Relaxed structures: Ni2Ge

Films of Ni2Ge with (010) faces were cut to different thicknesses. Each has the bulk's composition, and bare surfaces. The in-plane lattice was held at the bulk's, and all atoms relaxed.

Ni2Ge (Pnma), relaxed in PBE (VASP):
{"group": "Pnma", "cell": {"a": 5.159, "b": 3.838, "c": 7.274}, "sites": [["Ge", "4c", 0.2119, 0.75, 0.1137], ["Ni", "4c", 0.0445, 0.75, 0.7929], ["Ni", "4c", 0.1708, 0.75, 0.4402]]}

The (010) surface of Ni2Ge (Pnma), 3.8 Å film, relaxed in PBE (VASP):
12
Lattice="7.2737 0 0 0 5.1585 0 0 0 14.9177" pbc="T T F"
Ni 6.685 1.291 6.348
Ni 4.226 3.87 6.348
Ge 4.028 1.291 6.4
Ge 6.882 3.87 6.4
Ni 1.818 2.579 6.818
Ni 1.819 5.158 6.818
Ni 5.455 0.001 8.1
Ni 5.456 2.58 8.1
Ge 0.391 1.289 8.518
Ge 3.245 3.868 8.518
Ni 3.048 1.289 8.57
Ni 0.589 3.868 8.57

The (010) surface of Ni2Ge (Pnma), 5.8 Å film, relaxed in PBE (VASP):
18
Lattice="7.2737 0 0 0 5.1585 0 0 0 16.8354" pbc="T T F"
Ge 4.195 1.576 6.345
Ge 6.715 4.156 6.345
Ni 6.628 1.659 6.582
Ni 4.283 4.239 6.582
Ni 1.948 2.388 6.651
Ni 1.689 4.967 6.651
Ni 5.722 0.095 8.418
Ni 3.278 0.859 8.418
Ge 0.765 1.072 8.418
Ni 5.188 2.675 8.418
Ni 0.358 3.438 8.418
Ge 2.872 3.652 8.418
Ni 1.948 2.388 10.184
Ni 1.689 4.967 10.184
Ni 6.628 1.659 10.253
Ni 4.283 4.239 10.253
Ge 4.195 1.576 10.491
Ge 6.715 4.156 10.491

The (010) surface of Ni2Ge (Pnma), 7.7 Å film, relaxed in PBE (VASP):
24
Lattice="7.2737 0 0 0 5.1585 0 0 0 18.7531" pbc="T T F"
Ge 4.114 1.638 6.329
Ge 6.796 4.218 6.329
Ni 6.507 1.768 6.604
Ni 1.872 2.432 6.61
Ni 4.403 4.347 6.604
Ni 1.765 5.012 6.61
Ge 0.771 1.104 8.344
Ge 2.866 3.683 8.344
Ni 3.232 0.918 8.443
Ni 0.405 3.497 8.443
Ni 5.73 0.175 8.489
Ni 5.181 2.754 8.489
Ni 6.869 1.661 10.311
Ni 2.093 2.404 10.264
Ni 4.041 4.241 10.311
Ni 1.544 4.984 10.264
Ge 4.408 1.475 10.41
Ge 6.503 4.055 10.41
Ni 5.509 0.147 12.143
Ni 2.87 0.811 12.15
Ni 5.402 2.726 12.143
Ni 0.766 3.39 12.15
Ge 0.477 0.941 12.424
Ge 3.159 3.52 12.424
